Computed properties of HfTaZn (Fmmm)

HfTaZn was derived from HfTaGa (Fmmm) by replacing Ga by Zn.

We optimised the atoms and lattice with plane-wave r2SCAN, keeping the symmetry. For comparison we relaxed it with the hybrid HSE06.

Computing times, on virtual CPUs of a shared AMD EPYC server
Method | k-points | One run
r2SCAN | 10×10×10 | 2.1 min on 1 CPU
HSE06 | 8×8×8 | 61 s on 8 CPUs
One run is the wall time to compute the 6-atom cell from scratch, at fixed geometry with those k-points, plus any analysis of its bands, orbitals and charges, which differs between methods.

The plasma energy is the unscreened one, from the bands' slopes on the Fermi surface, which was sampled on a fine grid of its own, and not on the k-mesh. It is not the plasmon's energy, which is shifted by transitions between bands. Among metals that have been measured, Drude fits to optical data mostly come within 10% of such values for simple and noble metals. They are up to about 40% lower for transition metals and their compounds, and lower still for strongly correlated ones. The mean over directions is a root mean square. Spin-orbit coupling can matter with Hf and Ta: in tests on metals with 5d elements, it lowered the plasma energy by 5% typically and 17% at most. The resistivity is only the part that phonons cause in a perfect, ordered crystal, by the Boltzmann equation with harmonic phonons and no thermal expansion. In tests, half of 74 compounds measured 1.1 to 2 times r2SCAN's value, or 1.2 to 2.1 times PBEsol's, in part from their defects. A quarter measured more, carbides often several times as much, and a few about a third less than was computed. Spin-orbit coupling is left out, and can matter with Hf or Ta: in tests with Ta, W, Re, Ir and Pt, leaving it out put the resistivity 4 to 36% low. With a mean free path under about 3 nm a real metal's resistivity begins to saturate. That is left out, and may be why PBEsol puts titanium's and vanadium's about 25% high. Vanadium's is 60% high in r2SCAN, which makes its coupling too strong. The mean over directions is the inverse of the mean conductivity, and is near a polycrystal's value. HSE06 tends to make a metal's bands too wide and its moments too large, so a GGA is often nearer to measurement.

{"space_group": "Fmmm (No. 69)", "abc_angstrom": [4.974, 9.225, 9.26], "angles": [90, 90, 90], "sites": [["Zn", "8f", 0.25, 0.25, 0.25], ["Hf", "8h", 0, 0.1532, 0], ["Ta", "8i", 0, 0, 0.3479]]}

At 0 K, r2SCAN finds no imaginary vibration in a supercell of 48 atoms, though the machine-learned potential MACE-MPA-0 finds it unstable, with imaginary vibration in a supercell of 48 atoms (down to 26i cm⁻¹).

Property | r2SCAN | HSE06
Formation energy (eV/atom) | −0.065 | −0.013
Volume per atom (Å³) | 17.70 | 17.99
Resistivity from phonons at 300 K (mean over directions), in μΩ cm | 51.4 | n/a
Drude plasma energy (mean over directions), in eV | 3.70 | n/a

It has no band gap in r2SCAN, and the states at the Fermi level are mainly Ta d and Hf d. It has none in HSE06 either.